Relaxed structures from a DFT study of Hf on C's site in SiC (F-43m); Hf relaxed off the site, like an interstitial beside a vacancy

They can include metastable forms, forms that only their symmetry keeps from distorting, and reference structures, such as a clean host or a free molecule. Many lattices were held, and may come from another functional.

A supercell with the defect (31 C, 1 Hf and 32 Si atoms, charge +2), relaxed in r2SCAN:
64
Lattice="0 8.7081 0 -8.7081 0 0 0 0 8.7081" pbc="T T T"
Si -2.15 6.56 0.002
Si -8.59 0.121 0.119
C -1.204 3.348 1.045
C -5.362 7.506 1.045
C -3.254 1.074 1.073
C -5.429 3.281 1.054
C -3.261 5.449 1.071
C -7.636 5.456 1.073
C -1.057 7.653 1.11
Hf -6.85 1.86 1.859
Si -4.244 2.174 2.173
Si -0.43 2.227 2.226
Si -2.22 4.402 2.175
Si -6.536 4.466 2.173
Si -4.308 6.49 2.175
Si -0.041 6.511 2.183
Si -6.482 8.28 2.226
Si -2.199 8.669 2.183
C -1.204 1.047 3.347
C -5.429 1.056 3.279
C -7.654 3.281 3.279
C -3.264 3.276 3.275
C -5.434 5.446 3.275
C -1.115 5.439 3.269
C -7.663 7.506 3.347
C -3.272 7.595 3.269
Si -2.22 2.177 4.401
Si -4.35 4.36 4.358
Si -0.043 4.375 4.374
Si -6.533 6.49 4.401
Si -2.177 6.533 4.371
Si -4.335 8.667 4.374
Si -0.018 8.692 4.37
Si -6.536 2.174 4.465
C -3.261 1.072 5.448
C -5.434 3.276 5.445
C -1.115 3.27 5.437
C -7.638 5.449 5.448
C -3.267 5.443 5.442
C -5.44 7.595 5.437
C -7.636 1.074 5.454
C -1.089 7.621 5.459
Si -4.308 2.177 6.488
Si -0.041 2.184 6.509
Si -6.533 4.402 6.488
Si -2.177 4.373 6.531
Si -4.337 6.533 6.531
Si -6.526 8.669 6.51
Si -2.151 0.004 6.558
Si -8.706 6.56 6.558
C -5.362 1.047 7.505
C -7.663 3.348 7.505
C -3.272 3.27 7.593
C -5.44 5.439 7.593
C -1.089 5.461 7.62
C -3.249 7.621 7.62
C -1.057 1.111 7.651
C -7.599 7.653 7.651
Si -6.483 2.228 8.279
Si -2.199 2.184 8.667
Si -4.335 4.375 8.666
Si -0.018 4.372 8.691
Si -6.526 6.511 8.667
Si -4.338 8.692 8.691

A supercell with the defect (107 C, 1 Hf and 108 Si atoms, charge +2), relaxed in r2SCAN:
216
Lattice="0 13.0622 0 -13.0622 0 0 0 0 13.0622" pbc="T T T"
Si -2.153 10.909 0.011
Si -12.95 0.113 0.111
C -7.6 1.071 1.07
C -3.271 1.091 1.09
C -9.784 3.279 1.053
C -5.446 3.266 1.082
C -1.216 3.364 1.051
C -7.622 5.441 1.078
C -11.992 5.463 1.07
C -3.304 5.476 1.08
C -9.796 7.617 1.082
C -5.44 7.622 1.081
C -1.098 7.624 1.084
C -11.972 9.791 1.09
C -7.586 9.759 1.08
C -3.256 9.807 1.088
C -9.699 11.847 1.051
C -5.439 11.965 1.084
C -1.055 12.007 1.122
Hf -11.207 1.856 1.856
Si -8.586 2.173 2.171
Si -4.363 2.178 2.177
Si -0.443 2.233 2.233
Si -6.52 4.366 2.166
Si -2.251 4.419 2.183
Si -10.89 4.476 2.171
Si -8.696 6.543 2.166
Si -4.372 6.548 2.175
Si -0.022 6.549 2.177
Si -10.884 8.7 2.177
Si -6.515 8.691 2.175
Si -2.192 8.703 2.178
Si -8.644 10.811 2.183
Si -0.03 10.844 2.188
Si -4.359 10.871 2.178
Si -10.829 12.62 2.233
Si -6.513 13.041 2.177
Si -2.219 13.032 2.188
C -9.783 1.055 3.278
C -5.446 1.083 3.266
C -12.007 3.28 3.278
C -7.605 3.274 3.273
C -3.286 3.274 3.274
C -5.45 5.447 3.264
C -9.789 5.458 3.273
C -1.11 5.456 3.264
C -11.98 7.617 3.266
C -7.615 7.613 3.264
C -3.277 7.619 3.267
C -9.788 9.777 3.274
C -5.443 9.785 3.267
C -1.108 9.775 3.276
C -7.607 11.953 3.264
C -3.288 11.955 3.276
C -1.215 1.051 3.363
C -12.011 11.847 3.363
Si -6.52 2.168 4.365
Si -2.251 2.184 4.418
Si -8.704 4.359 4.358
Si -4.371 4.363 4.362
Si -0.05 4.377 4.376
Si -10.895 6.543 4.365
Si -6.531 6.531 4.356
Si -2.195 6.543 4.363
Si -8.7 8.692 4.362
Si -4.358 8.705 4.36
Si -0.01 8.697 4.365
Si -10.879 10.812 4.418
Si -6.52 10.868 4.363
Si -2.191 10.872 4.362
Si -8.686 13.012 4.376
Si -0.024 13.039 4.38
Si -4.366 13.052 4.365
Si -10.89 2.172 4.476
C -7.622 1.079 5.44
C -5.45 3.264 5.446
C -11.984 5.441 5.44
C -7.623 5.44 5.439
C -3.277 5.445 5.445
C -9.798 7.613 5.446
C -5.446 7.616 5.444
C -1.099 7.618 5.449
C -7.617 9.786 5.445
C -5.445 11.963 5.449
C -11.992 1.071 5.462
C -3.304 1.08 5.476
C -9.789 3.274 5.457
C -1.11 3.265 5.455
C -11.982 9.759 5.476
C -3.271 9.791 5.451
C -9.798 11.953 5.455
C -1.102 11.96 5.455
Si -8.697 2.168 6.542
Si -4.372 2.177 6.547
Si -0.022 2.178 6.549
Si -10.895 4.366 6.542
Si -6.532 4.357 6.53
Si -2.195 4.364 6.542
Si -8.706 6.531 6.53
Si -4.359 6.536 6.535
Si -0.012 6.538 6.538
Si -10.886 8.691 6.547
Si -6.527 8.704 6.535
Si -2.183 8.71 6.54
Si -8.698 10.867 6.542
Si -4.353 10.88 6.54
Si -0.007 10.872 6.544
Si -10.884 13.04 6.549
Si -6.524 13.05 6.538
Si -2.191 13.055 6.544
C -9.797 1.083 7.616
C -5.441 1.082 7.622
C -1.098 1.084 7.624
C -11.98 3.266 7.616
C -7.616 3.264 7.612
C -3.278 3.267 7.619
C -9.798 5.447 7.612
C -5.446 5.444 7.616
C -1.099 5.449 7.618
C -11.98 7.622 7.622
C -7.618 7.616 7.616
C -3.27 7.622 7.622
C -9.795 9.785 7.619
C -5.44 9.793 7.622
C -1.094 9.798 7.63
C -11.978 11.964 7.624
C -7.613 11.963 7.618
C -3.265 11.968 7.63
Si -10.884 2.178 8.699
Si -6.515 2.177 8.69
Si -2.192 2.179 8.702
Si -8.7 4.363 8.691
Si -4.358 4.361 8.704
Si -0.01 4.366 8.696
Si -10.886 6.548 8.69
Si -6.527 6.536 8.703
Si -2.183 6.541 8.709
Si -8.701 8.705 8.704
Si -4.35 8.712 8.711
Si -0.004 8.716 8.715
Si -10.884 10.871 8.702
Si -6.521 10.88 8.709
Si -2.174 10.889 8.722
Si -8.697 13.052 8.696
Si -4.347 13.059 8.715
Si -0.004 13.059 8.709
C -11.972 1.09 9.791
C -7.586 1.081 9.758
C -3.256 1.089 9.806
C -9.788 3.274 9.776
C -5.444 3.267 9.784
C -1.108 3.276 9.774
C -7.617 5.445 9.785
C -11.982 5.476 9.758
C -3.271 5.451 9.791
C -9.795 7.619 9.784
C -5.44 7.622 9.792
C -1.094 7.631 9.797
C -11.973 9.806 9.806
C -7.612 9.791 9.791
C -3.261 9.802 9.801
C -9.786 11.955 9.774
C -5.432 11.969 9.797
C -1.079 11.983 9.812
Si -8.644 2.184 10.811
Si -0.03 2.189 10.843
Si -10.878 4.418 10.811
Si -10.873 13.032 10.843
Si -2.154 0.011 10.908
Si -4.359 2.179 10.87
Si -6.52 4.365 10.867
Si -2.191 4.363 10.871
Si -8.698 6.543 10.867
Si -4.353 6.541 10.879
Si -0.007 6.544 10.871
Si -10.883 8.703 10.87
Si -6.521 8.71 10.879
Si -2.174 8.722 10.888
Si -13.052 10.909 10.908
Si -8.7 10.872 10.871
Si -4.34 10.889 10.888
Si -6.518 13.056 10.871
C -9.699 1.052 11.847
C -12.011 3.363 11.847
C -5.439 1.085 11.964
C -1.056 1.123 12.007
C -7.607 3.265 11.953
C -3.288 3.276 11.954
C -5.445 5.449 11.963
C -9.798 5.455 11.953
C -1.102 5.455 11.96
C -11.978 7.624 11.964
C -7.613 7.618 11.963
C -3.265 7.631 11.968
C -9.786 9.775 11.954
C -5.432 9.798 11.968
C -1.079 9.812 11.983
C -11.939 12.007 12.007
C -7.608 11.961 11.96
C -3.25 11.983 11.983
Si -10.829 2.233 12.62
Si -6.513 2.179 13.04
Si -2.219 2.189 13.032
Si -8.686 4.376 13.012
Si -0.023 4.38 13.038
Si -10.884 6.55 13.04
Si -6.524 6.538 13.05
Si -10.873 10.844 13.032
Si -8.682 13.04 13.038
Si -4.365 4.366 13.051
Si -2.191 6.544 13.054
Si -8.697 8.697 13.051
Si -4.346 8.716 13.058
Si -0.003 8.709 13.058
Si -6.518 10.872 13.054
Si -4.353 13.059 13.058

A supercell with the defect (31 C, 1 Hf and 32 Si atoms, charge +2), relaxed in HSE06 with r2SCAN's correction to the forces for the k-mesh:
64
Lattice="0 8.6873 0 -8.6873 0 0 0 0 8.6873" pbc="T T T"
Si -8.564 0.124 0.12
C -5.425 3.264 1.045
C -1.205 3.338 1.039
C -5.35 7.484 1.039
C -3.248 1.068 1.067
C -7.621 5.44 1.068
C -3.256 5.432 1.065
C -1.054 7.635 1.104
Hf -6.834 1.855 1.855
Si -4.234 2.167 2.163
Si -0.433 2.217 2.212
Si -2.217 4.391 2.165
Si -6.522 4.454 2.163
Si -4.298 6.472 2.165
Si -0.042 6.494 2.174
Si -6.471 8.257 2.212
Si -2.194 8.646 2.174
C -5.425 1.046 3.263
C -1.204 1.04 3.338
C -7.642 3.264 3.264
C -3.259 3.265 3.264
C -5.424 5.43 3.264
C -1.116 5.422 3.258
C -7.648 7.484 3.338
C -3.267 7.573 3.258
Si -4.34 4.348 4.344
Si -6.521 2.167 4.45
Si -2.217 2.17 4.386
Si -0.044 4.363 4.358
Si -6.519 6.472 4.386
Si -2.172 6.516 4.357
Si -4.326 8.644 4.358
Si -0.019 8.67 4.355
C -7.62 1.068 5.44
C -3.256 1.065 5.432
C -5.424 3.265 5.429
C -1.116 3.259 5.421
C -7.624 5.433 5.432
C -3.261 5.427 5.427
C -5.43 7.573 5.421
C -1.088 7.6 5.444
Si -2.144 0.003 6.54
Si -4.298 2.17 6.468
Si -0.042 2.178 6.49
Si -6.519 4.391 6.468
Si -2.172 4.362 6.512
Si -8.686 6.544 6.54
Si -4.327 6.516 6.512
Si -6.511 8.647 6.49
C -5.35 1.04 7.483
C -7.649 3.339 7.483
C -1.054 1.105 7.634
C -3.267 3.258 7.572
C -5.43 5.422 7.572
C -1.089 5.445 7.6
C -7.584 7.635 7.634
C -3.243 7.6 7.6
Si -6.47 2.218 8.252
Si -2.194 2.178 8.642
Si -4.326 4.363 8.64
Si -6.511 6.494 8.642
Si -0.019 4.36 8.665
Si -2.145 6.544 8.686
Si -4.329 8.669 8.665

A supercell with the defect (31 C, 1 Hf and 32 Si atoms, charge +2), relaxed in PBEsol with r2SCAN's correction to the forces for the k-mesh:
64
Lattice="0 8.7165 0 -8.7165 0 0 0 0 8.7165" pbc="T T T"
Si -8.584 0.134 0.13
C -5.444 3.274 1.048
C -1.209 3.353 1.04
C -5.365 7.509 1.04
C -3.258 1.071 1.07
C -7.647 5.46 1.07
C -3.268 5.45 1.066
C -1.056 7.662 1.106
Hf -6.854 1.864 1.865
Si -4.25 2.173 2.169
Si -0.436 2.225 2.22
Si -2.225 4.406 2.173
Si -6.545 4.468 2.169
Si -4.312 6.493 2.173
Si -0.043 6.517 2.179
Si -6.492 8.282 2.221
Si -2.201 8.674 2.179
C -5.444 1.05 3.273
C -7.668 3.274 3.273
C -3.271 3.275 3.274
C -5.443 5.447 3.274
C -1.12 5.441 3.269
C -3.277 7.598 3.269
C -1.21 1.04 3.351
C -7.677 7.508 3.351
Si -2.225 2.178 4.401
Si -4.355 4.363 4.358
Si -0.045 4.377 4.373
Si -6.54 6.493 4.401
Si -2.179 6.539 4.373
Si -4.341 8.672 4.373
Si -0.019 8.699 4.37
Si -6.545 2.173 4.464
C -5.443 3.275 5.446
C -1.12 3.269 5.44
C -3.273 5.445 5.444
C -5.449 7.598 5.44
C -7.647 1.071 5.459
C -3.267 1.068 5.45
C -7.65 5.45 5.45
C -1.093 7.625 5.464
Si -4.313 2.178 6.489
Si -0.043 2.184 6.513
Si -6.54 4.405 6.489
Si -2.179 4.377 6.534
Si -4.341 6.538 6.534
Si -6.534 8.674 6.513
Si -2.151 0.004 6.563
Si -8.714 6.567 6.563
C -5.367 1.041 7.508
C -7.677 3.351 7.508
C -3.278 3.27 7.597
C -5.448 5.44 7.597
C -1.092 5.464 7.625
C -3.254 7.625 7.625
C -1.056 1.106 7.662
C -7.612 7.662 7.662
Si -6.488 2.23 8.28
Si -2.201 2.184 8.67
Si -4.341 4.377 8.668
Si -0.019 4.374 8.694
Si -6.534 6.517 8.67
Si -2.151 6.567 8.716
Si -4.343 8.699 8.694
